Relaxed structures: Co3Ni4

Hydrostatic pressure was applied to Co3Ni4. The atoms and the lattice relaxed at each pressure.

Co3Ni4 (I4/mmm), at 2 GPa, spin-polarized, relaxed in PBEsol (VASP):
{"group": "I4/mmm", "cell": {"a": 2.431, "c": 24.313}, "sites": [["Co", "2a", 0, 0, 0], ["Co", "4e", 0, 0, 0.2854], ["Ni", "4e", 0, 0, 0.1435], ["Ni", "4e", 0, 0, 0.4291]]}

Co3Ni4 (I4/mmm), at 4 GPa, spin-polarized, relaxed in PBEsol (VASP):
{"group": "I4/mmm", "cell": {"a": 2.424, "c": 24.248}, "sites": [["Co", "2a", 0, 0, 0], ["Co", "4e", 0, 0, 0.2854], ["Ni", "4e", 0, 0, 0.1435], ["Ni", "4e", 0, 0, 0.4291]]}

Co3Ni4 (I4/mmm), at 6 GPa, spin-polarized, relaxed in PBEsol (VASP):
{"group": "I4/mmm", "cell": {"a": 2.418, "c": 24.186}, "sites": [["Co", "2a", 0, 0, 0], ["Co", "4e", 0, 0, 0.2854], ["Ni", "4e", 0, 0, 0.1435], ["Ni", "4e", 0, 0, 0.4291]]}
